Computed properties of SbVAs2F2 (P-6m2)

SbVAs2F2 was built from SbNbAs2Cl2 (P-6m2; itself made from MoS2 by substitution) by replacing Cl by F, then replacing Nb by V.

We optimised the atoms and lattice with plane-wave PBE+D3(BJ) in GPAW, keeping the symmetry.

Computing times, on virtual CPUs of a shared server
Method | k-points | One run
PBE+D3(BJ) (GPAW) | 14×14×3 | 2.5 min on 2 CPUs
One run is the wall time to compute the 6-atom cell from scratch, at fixed geometry with those k-points, plus any analysis of its bands, orbitals and charges, which differs between methods.

A machine-learned potential finds that this structure, once disturbed, distorts and gains at least 10 meV per atom. The density of states is a broadened average over interpolated bands, and can be 20% or more from the value at the Fermi level itself.

Property | PBE+D3(BJ)
Formation energy (eV/atom) | −0.728
Volume per atom (Å³) | 16.59
Density of states at E_F (states/eV per atom) | 0.37

It has no band gap in PBE+D3(BJ), and the states at the Fermi level are mainly V d.

The crystal is hexagonal (P-6m2). Its primitive cell in fractional coordinates:
a, b, c = 2.999, 2.999, 12.777 Å; α, β, γ = 90°, 90°, 120°
F 0.3333 0.6667 0.1325
F 0.3333 0.6667 0.8675
As 0.6667 0.3333 0.348
As 0.6667 0.3333 0.652
V 0.3333 0.6667 0.5
Sb 0.6667 0.3333 0